Relaxed structures: WIr3

In WIr3, one W atom in 6 was replaced by Fe, Pd or Pt. All runs used one cell of 24 atoms, in which the atoms and the lattice relaxed.

Fe substituting for W in WIr3 (P63/mmc), 1 in 6, spin-polarized, relaxed in PBEsol (VASP):
{"group": "R32", "cell": {"a": 9.486, "c": 13.14}, "sites": [["Fe", "3b", 0, 0, 0.5], ["Ir", "9d", 0, 0.8325, 0], ["Ir", "9e", 0, 0.5009, 0.5], ["Ir", "18f", 0, 0.5006, 0.8334], ["Ir", "18f", 0.0001, 0.8331, 0.6671], ["W", "6c", 0, 0, 0.1681], ["W", "9d", 0, 0.334, 0]]}

Fe substituting for W in WIr3 (P63/mmc), 1 in 6, spin-polarized, relaxed in r2SCAN (our DFT code):
{"group": "R32", "cell": {"a": 9.518, "c": 13.176}, "sites": [["Fe", "3b", 0, 0, 0.5], ["Ir", "9d", 0, 0.8327, 0], ["Ir", "9e", 0, 0.5009, 0.5], ["Ir", "18f", 0.0001, 0.8326, 0.6673], ["Ir", "18f", 0.0007, 0.5007, 0.8333], ["W", "6c", 0, 0, 0.1685], ["W", "9d", 0, 0.3341, 0]]}

Pd substituting for W in WIr3 (P63/mmc), 1 in 6, relaxed in PBEsol (VASP):
{"group": "R32", "cell": {"a": 9.508, "c": 13.171}, "sites": [["Ir", "9d", 0, 0.8322, 0], ["Ir", "9e", 0, 0.5017, 0.5], ["Ir", "18f", 0.0009, 0.8332, 0.6688], ["Ir", "18f", 0.0029, 0.502, 0.8333], ["Pd", "3b", 0, 0, 0.5], ["W", "6c", 0, 0, 0.1676], ["W", "9d", 0, 0.3336, 0]]}

Pd substituting for W in WIr3 (P63/mmc), 1 in 6, relaxed in r2SCAN (our DFT code):
{"group": "R32", "cell": {"a": 9.535, "c": 13.209}, "sites": [["Ir", "9d", 0, 0.8323, 0], ["Ir", "9e", 0, 0.5019, 0.5], ["Ir", "18f", 0.0011, 0.8332, 0.6691], ["Ir", "18f", 0.0033, 0.5022, 0.8332], ["Pd", "3b", 0, 0, 0.5], ["W", "6c", 0, 0, 0.1679], ["W", "9d", 0, 0.3337, 0]]}

Pt substituting for W in WIr3 (P63/mmc), 1 in 6, relaxed in PBEsol (VASP):
{"group": "R32", "cell": {"a": 9.519, "c": 13.166}, "sites": [["Ir", "9d", 0, 0.8322, 0], ["Ir", "9e", 0, 0.5017, 0.5], ["Ir", "18f", 0.0011, 0.8335, 0.6685], ["Ir", "18f", 0.0035, 0.5023, 0.8334], ["Pt", "3b", 0, 0, 0.5], ["W", "6c", 0, 0, 0.1671], ["W", "9d", 0, 0.3329, 0]]}

Pt substituting for W in WIr3 (P63/mmc), 1 in 6, relaxed in r2SCAN (our DFT code):
{"group": "R32", "cell": {"a": 9.547, "c": 13.2}, "sites": [["Ir", "9d", 0, 0.8322, 0], ["Ir", "9e", 0, 0.5019, 0.5], ["Ir", "18f", 0.0013, 0.8337, 0.6688], ["Ir", "18f", 0.004, 0.5024, 0.8334], ["Pt", "3b", 0, 0, 0.5], ["W", "6c", 0, 0, 0.1673], ["W", "9d", 0, 0.3328, 0]]}
